Relaxed structures: Mn3Fe6Pt2Pd

In Mn3Fe6Pt2Pd, one Pt atom in 4 (next to 6 Fe, 6 Mn, 1 Pd and 1 Pt) was replaced by Al, Ir or Au. All runs used one cell of 24 atoms, in which the atoms and the lattice relaxed.

Mn3Fe6Pt2Pd (Pmm2), spin-polarized, relaxed in r2SCAN (doubtful: the cells may differ in a second way, such as a distortion that only some of them made, so their differences needn't come from the stated change):
{"group": "Pmm2", "cell": {"a": 4.127, "b": 4.165, "c": 9.522}, "sites": [["Fe", "1b", 0, 0.5, 0.1733], ["Fe", "1b", 0, 0.5, 0.4985], ["Fe", "1c", 0.5, 0, 0.4971], ["Fe", "1d", 0.5, 0.5, 0.0116], ["Fe", "1d", 0.5, 0.5, 0.3445], ["Fe", "1d", 0.5, 0.5, 0.6419], ["Mn", "1b", 0, 0.5, 0.8294], ["Mn", "1c", 0.5, 0, 0.1723], ["Mn", "1c", 0.5, 0, 0.8302], ["Pd", "1a", 0, 0, 0.6605], ["Pt", "1a", 0, 0, 0.0033], ["Pt", "1a", 0, 0, 0.3374]]}

Mn3Fe6Pt2Pd (Pmm2), spin-polarized, relaxed in PBEsol:
{"group": "Pmm2", "cell": {"a": 4.021, "b": 4.039, "c": 9.347}, "sites": [["Fe", "1b", 0, 0.5, 0.1672], ["Fe", "1b", 0, 0.5, 0.4993], ["Fe", "1c", 0.5, 0, 0.4993], ["Fe", "1d", 0.5, 0.5, 0.0066], ["Fe", "1d", 0.5, 0.5, 0.3366], ["Fe", "1d", 0.5, 0.5, 0.6549], ["Mn", "1b", 0, 0.5, 0.8332], ["Mn", "1c", 0.5, 0, 0.1668], ["Mn", "1c", 0.5, 0, 0.8345], ["Pd", "1a", 0, 0, 0.6661], ["Pt", "1a", 0, 0, 0.0011], ["Pt", "1a", 0, 0, 0.3342]]}

Al substituting for Pt (next to 6 Fe, 6 Mn, 1 Pd and 1 Pt) in Mn3Fe6Pt2Pd (Pmm2), 1 in 4, spin-polarized, relaxed in r2SCAN:
24
Lattice="-4.1282 4.176 0 -4.1282 -4.176 0 4.1282 0 9.3544" pbc="T T T"
Fe -2.067 -2.09 0.11
Al -0.003 -0.002 0.128
Fe -2.067 2.086 0.11
Fe -4.131 -2.045 1.556
Mn -6.136 -0.002 1.57
Mn -2.126 -0.002 1.57
Fe -4.131 2.042 1.556
Pt -0.003 -0.002 3.007
Fe -2.067 -2.09 3.194
Pt -4.131 -0.002 3.229
Fe -2.067 2.086 3.194
Fe -0.003 -2.037 4.652
Fe -2.01 -0.002 4.651
Fe 2.004 -0.002 4.651
Fe -0.003 2.034 4.652
Fe -2.067 -2.09 6.029
Fe -2.067 2.086 6.029
Pd -4.131 -0.002 6.149
Pd -0.003 -0.002 6.276
Mn -0.003 -2.137 7.795
Mn -2.106 -0.002 7.805
Mn 2.1 -0.002 7.805
Mn -0.003 2.134 7.795
Pt -0.003 -0.002 9.313

Al substituting for Pt (next to 6 Fe, 6 Mn, 1 Pd and 1 Pt) in Mn3Fe6Pt2Pd (Pmm2), 1 in 4, spin-polarized, relaxed in PBEsol:
24
Lattice="-4.0119 4.0168 0 -4.0119 -4.0168 0 4.0119 0 9.3015" pbc="T T T"
Fe -2.009 -2.01 0.038
Fe -2.009 2.007 0.038
Al -0.003 -0.001 0.118
Fe -4.015 -1.947 1.538
Mn -5.946 -0.001 1.535
Mn -2.084 -0.001 1.535
Fe -4.015 1.944 1.538
Pt -0.003 -0.001 2.961
Fe -2.009 -2.01 3.115
Fe -2.009 2.007 3.115
Pt -4.015 -0.001 3.236
Fe -0.003 -1.936 4.643
Fe -1.933 -0.001 4.643
Fe 1.928 -0.001 4.643
Fe -0.003 1.933 4.643
Fe -2.009 -2.01 6.115
Pd -4.015 -0.001 6.119
Fe -2.009 2.007 6.115
Pd -0.003 -0.001 6.285
Mn -0.003 -2.074 7.761
Mn -2.07 -0.001 7.769
Mn 2.064 -0.001 7.769
Mn -0.003 2.071 7.761
Pt -0.003 -0.001 9.213

Ir substituting for Pt (next to 6 Fe, 6 Mn, 1 Pd and 1 Pt) in Mn3Fe6Pt2Pd (Pmm2), 1 in 4, spin-polarized, relaxed in r2SCAN:
24
Lattice="-4.1689 4.201 0 -4.1689 -4.201 0 4.1689 0 9.2851" pbc="T T T"
Pt -4.169 0 0.019
Fe -2.084 -2.1 0.102
Ir 0 0 0.054
Fe -2.084 2.1 0.102
Fe -4.169 -2.102 1.586
Mn -6.245 0 1.589
Mn -2.093 0 1.589
Fe -4.169 2.102 1.586
Pt -4.169 0 3.141
Pt 0 0 3.095
Fe -2.084 -2.1 3.191
Fe -2.084 2.1 3.191
Fe 0 -2.089 4.63
Fe -2.072 0 4.621
Fe 2.072 0 4.621
Fe 0 2.089 4.63
Fe -2.084 -2.1 5.965
Fe -2.084 2.1 5.965
Pd -4.169 0 6.142
Pd 0 0 6.159
Mn 0 -2.113 7.714
Mn -2.099 0 7.723
Mn 2.099 0 7.723
Mn 0 2.113 7.714

Ir substituting for Pt (next to 6 Fe, 6 Mn, 1 Pd and 1 Pt) in Mn3Fe6Pt2Pd (Pmm2), 1 in 4, spin-polarized, relaxed in PBEsol:
24
Lattice="-4.0287 4.0391 0 -4.0287 -4.0391 0 4.0287 0 9.2394" pbc="T T T"
Fe -2.014 -2.02 0.029
Pt -4.029 0 0.001
Ir 0 0 0.008
Fe -2.014 2.02 0.029
Fe -4.029 -2.027 1.521
Mn -6.051 0 1.516
Mn -2.006 0 1.516
Fe -4.029 2.027 1.521
Fe -2.014 -2.02 3.099
Pt -4.029 0 3.078
Pt 0 0 3.074
Fe -2.014 2.02 3.099
Fe 0 -2.017 4.621
Fe -2.011 0 4.618
Fe 2.011 0 4.618
Fe 0 2.017 4.621
Fe -2.014 -2.02 6.083
Fe -2.014 2.02 6.083
Pd -4.029 0 6.171
Pd 0 0 6.182
Mn 0 -2.034 7.722
Mn -2.028 0 7.73
Mn 2.028 0 7.73
Mn 0 2.034 7.722

Au substituting for Pt (next to 6 Fe, 6 Mn, 1 Pd and 1 Pt) in Mn3Fe6Pt2Pd (Pmm2), 1 in 4, spin-polarized, relaxed in r2SCAN (doubtful: the cells may differ in a second way, such as a distortion that only some of them made, so their differences needn't come from the stated change):
24
Lattice="-3.9988 4.026 0 -3.9988 -4.026 0 3.9988 0 10.2461" pbc="T T T"
Au 0 0 0.03
Fe -1.999 -2.013 0.107
Fe -1.999 2.013 0.107
Fe -3.999 -1.982 1.783
Mn -5.967 0 1.776
Mn -2.031 0 1.776
Fe -3.999 1.982 1.783
Pt 0 0 3.427
Fe -1.999 -2.013 3.531
Pt -3.999 0 3.51
Fe -1.999 2.013 3.531
Fe 0 -1.996 5.108
Fe -1.983 0 5.095
Fe 1.983 0 5.095
Fe 0 1.996 5.108
Fe -1.999 -2.013 6.61
Fe -1.999 2.013 6.61
Pd -3.999 0 6.75
Pd 0 0 6.777
Mn 0 -2.009 8.485
Mn -1.991 0 8.491
Mn 1.991 0 8.491
Mn 0 2.009 8.485
Pt 0 0 10.241

Au substituting for Pt (next to 6 Fe, 6 Mn, 1 Pd and 1 Pt) in Mn3Fe6Pt2Pd (Pmm2), 1 in 4, spin-polarized, relaxed in PBEsol:
24
Lattice="-3.995 4.0173 0 -3.995 -4.0173 0 3.995 0 9.5858" pbc="T T T"
Pt -3.995 0 0.033
Fe -1.998 -2.009 0.101
Fe -1.998 2.009 0.101
Fe -3.995 -2.001 1.641
Mn -5.982 0 1.64
Mn -2.008 0 1.64
Fe -3.995 2.001 1.641
Fe -1.998 -2.009 3.247
Pt -3.995 0 3.23
Pt 0 0 3.217
Fe -1.998 2.009 3.247
Fe -3.995 -2.004 4.778
Fe -5.987 0 4.779
Fe -2.003 0 4.779
Fe -3.995 2.004 4.778
Fe -1.998 -2.009 6.237
Fe -1.998 2.009 6.237
Pd 0 0 6.325
Pd -3.995 0 6.373
Mn 0 -1.983 7.954
Mn -1.965 0 7.964
Mn 1.965 0 7.964
Mn 0 1.983 7.954
Au -3.995 0 9.582
